Relaxed structures: Ba3MgTaNbO9

One point defect at a time was put into Ba3MgTaNbO9: O vacancy (next to 1 Mg and 1 Ta); Ba vacancy (site 3 of 3); Nb interstitial. The perfect cell has 30 atoms. Its lattice was held, and the atoms relaxed.

Ba3MgTaNbO9 (P3m1), relaxed in r2SCAN:
{"group": "P3m1", "cell": {"a": 5.783, "c": 7.102}, "sites": [["Ba", "1a", 0, 0, 0.0002], ["Ba", "1b", "1/3", "2/3", 0.6639], ["Ba", "1c", "2/3", "1/3", 0.3331], ["Mg", "1a", 0, 0, 0.4973], ["Nb", "1c", "2/3", "1/3", 0.8204], ["O", "3d", 0.0013, 0.5007, 0.0004], ["O", "3d", 0.1719, 0.3437, 0.3253], ["O", "3d", 0.3437, 0.1719, 0.675], ["Ta", "1b", "1/3", "2/3", 0.1763]]}

Ba3MgTaNbO9 (P3m1), relaxed in PBEsol:
{"group": "P3m1", "cell": {"a": 5.751, "c": 7.063}, "sites": [["Ba", "1a", 0, 0, 0], ["Ba", "1b", "1/3", "2/3", 0.6635], ["Ba", "1c", "2/3", "1/3", 0.3336], ["Mg", "1a", 0, 0, 0.4978], ["Nb", "1c", "2/3", "1/3", 0.8207], ["O", "3d", 0.0009, 0.5004, 0.0001], ["O", "3d", 0.1712, 0.3423, 0.3258], ["O", "3d", 0.3425, 0.1712, 0.6747], ["Ta", "1b", "1/3", "2/3", 0.1761]]}

A neutral O vacancy (next to 1 Mg and 1 Ta) in Ba3MgTaNbO9 (P3m1), 30-atom cell, relaxed in r2SCAN:
29
Lattice="5.7835 0 0 -2.8917 5.0086 0 0 0 14.2033" pbc="T T T"
O -1.444 2.509 -0.001
O 1.437 2.51 -0.001
O -0.003 5.004 -0.001
Nb 2.883 1.675 1.275
O 1.481 0.861 2.312
O 4.289 0.863 2.304
O 2.887 3.296 2.312
Ba -0.005 3.342 2.35
Mg 5.736 0.028 3.506
Ba 2.902 1.664 4.745
O -0.053 1.772 4.749
O 1.331 4.169 4.749
Ta 0.062 3.303 5.874
O 2.881 0.021 7.073
O 4.314 2.503 7.073
O 1.37 2.548 7.192
Ba -2.846 4.982 7.151
Nb 2.936 1.644 8.377
O 1.523 0.835 9.419
O 4.323 0.843 9.426
O 2.931 3.272 9.419
Ba 0.026 3.324 9.507
Mg -2.869 4.996 10.674
Ba 2.899 1.665 11.831
O 0.005 1.719 11.897
O -1.4 4.147 11.903
O 1.405 4.144 11.897
Ta 0.002 3.338 12.953
Ba 5.782 0.001 14.188

A neutral O vacancy (next to 1 Mg and 1 Ta) in Ba3MgTaNbO9 (P3m1), 30-atom cell, relaxed in PBEsol:
29
Lattice="5.751 0 0 -2.8755 4.9805 0 0 0 14.1264" pbc="T T T"
O -1.434 2.492 0.001
O 1.434 2.493 0.002
O 0.001 4.976 0.001
Nb 2.876 1.66 1.266
O 1.477 0.847 2.308
O 4.28 0.849 2.293
Ba 0.009 3.315 2.336
O 2.881 3.278 2.308
Mg 5.718 0.019 3.496
Ba 2.889 1.652 4.706
O -0.057 1.758 4.721
O 1.325 4.151 4.721
Ta 0.061 3.285 5.855
O 2.844 0.031 7.017
O 4.27 2.502 7.017
Ba -2.841 4.96 7.129
O 1.342 2.546 7.165
Nb 2.909 1.641 8.324
O 1.506 0.824 9.365
O 4.302 0.837 9.365
O 2.915 3.264 9.365
Ba 0.019 3.309 9.47
Mg -2.856 4.969 10.615
O 0.006 1.702 11.826
Ba 2.884 1.655 11.764
O -1.396 4.127 11.836
O 1.405 4.124 11.826
Ta 0.006 3.317 12.888
Ba -2.87 4.977 14.116

A neutral Ba vacancy (site 3 of 3) in Ba3MgTaNbO9 (P3m1), 30-atom cell, spin-polarized, relaxed in r2SCAN:
29
Lattice="5.7835 0 0 -2.8917 5.0086 0 0 0 14.2033" pbc="T T T"
Nb 2.892 1.669 1.385
O 1.456 0.841 2.265
O 4.327 0.841 2.266
O 2.892 3.327 2.265
Ba 0 3.339 2.467
Mg 0.001 0 3.574
O 0.001 1.734 4.788
O -1.39 4.142 4.787
O 1.391 4.141 4.788
Ta -0.002 3.34 5.889
Ba -0.001 0 7.035
O -1.408 2.526 7.131
O 1.409 2.526 7.13
O 0 4.965 7.131
Nb 2.891 1.67 8.326
O 1.495 0.863 9.389
O 4.288 0.863 9.39
O 2.891 3.283 9.389
Ba 0 3.339 9.525
Mg 0 0 10.655
Ba 2.892 1.67 11.847
O 0 1.725 11.882
O -1.398 4.146 11.882
O 1.398 4.146 11.882
Ta 0 3.339 12.996
Ba 0 0 14.198
O -1.436 2.51 14.186
O 1.436 2.51 14.186
O 0 4.997 14.186

A neutral Ba vacancy (site 3 of 3) in Ba3MgTaNbO9 (P3m1), 30-atom cell, spin-polarized, relaxed in PBEsol (doubtful):
29
Lattice="5.751 0 0 -2.8755 4.9805 0 0 0 14.1264" pbc="T T T"
Ba 0 0 -0.001
Nb 2.875 1.66 1.363
O 1.441 0.832 2.246
O 4.31 0.832 2.246
O 2.875 3.316 2.246
Ba 0 3.32 2.463
Mg 0 0 3.57
O 0 1.712 4.77
O -1.393 4.125 4.77
O 1.393 4.125 4.77
Ta 0 3.32 5.823
Ba 0 0 6.982
O -1.403 2.51 7.112
O 1.403 2.51 7.112
O 0 4.941 7.112
Nb 2.876 1.66 8.259
O 1.484 0.857 9.354
O 4.267 0.857 9.354
O 2.875 3.267 9.354
Ba 0 3.32 9.456
Mg 0 0 10.587
O 0 1.708 11.816
Ba 2.876 1.66 11.761
O -1.396 4.126 11.816
O 1.396 4.126 11.816
Ta 0 3.32 12.923
O -1.434 2.493 14.109
O 1.434 2.493 14.109
O 0 4.976 14.109

A neutral Nb interstitial in Ba3MgTaNbO9 (P3m1), 30-atom cell, spin-polarized, relaxed in r2SCAN:
31
Lattice="5.7835 0 0 -2.8917 5.0086 0 0 0 14.2033" pbc="T T T"
Ba 5.764 0.018 0.005
O -1.455 2.524 0.006
O -0.014 5.006 0.022
Nb 2.852 1.699 1.251
O 1.443 0.885 2.251
O 4.254 0.898 2.253
O 2.839 3.324 2.258
Ba -0.07 3.386 2.348
Mg 5.708 0.053 3.414
O -0.073 1.834 4.576
Ba 2.708 1.767 4.619
O 1.252 4.222 4.593
O -1.543 4.232 4.668
Ta -0.129 3.419 5.731
Ba 5.357 0.251 6.558
O 4.172 2.51 6.81
O 2.715 0.109 6.926
O 1.252 2.633 7.019
Nb 2.979 1.712 8.32
Nb -1.582 4.092 8.266
O 4.327 0.84 9.304
O 1.504 0.789 9.528
O 2.916 3.278 9.7
Ba 0.424 3.09 9.801
Mg -2.845 5 10.808
Ba 2.952 1.63 11.85
O -0.004 1.707 11.972
O -1.381 4.163 11.968
O 1.414 4.187 11.989
Ta -0.015 3.359 13.03
O 1.438 2.511 14.196

A neutral Nb interstitial in Ba3MgTaNbO9 (P3m1), 30-atom cell, spin-polarized, relaxed in PBEsol:
31
Lattice="5.751 0 0 -2.8755 4.9805 0 0 0 14.1264" pbc="T T T"
O 2.864 0.003 0.021
Ba 5.728 0.02 0.005
O 4.298 2.509 0.006
Nb 2.832 1.69 1.241
O 1.428 0.873 2.242
O 4.233 0.894 2.248
O 2.82 3.312 2.249
Ba -0.072 3.366 2.346
Mg 5.673 0.05 3.402
O -0.061 1.81 4.562
Ba 2.69 1.753 4.589
O -1.539 4.204 4.65
O 1.254 4.19 4.572
Ta -0.135 3.396 5.718
Ba 5.31 0.244 6.529
O 4.145 2.484 6.788
O 2.712 0.118 6.898
O 1.267 2.605 7.019
Nb -1.547 4.08 8.201
Nb 2.941 1.717 8.256
O 4.307 0.831 9.255
O 1.506 0.775 9.474
O 2.925 3.274 9.62
Ba 0.434 3.066 9.749
Mg 0.027 0.005 10.731
Ba 2.937 1.621 11.778
O -0.013 1.698 11.896
O -1.389 4.151 11.898
O 1.406 4.166 11.91
Ta -0.023 3.344 12.958
O 1.427 2.495 14.115
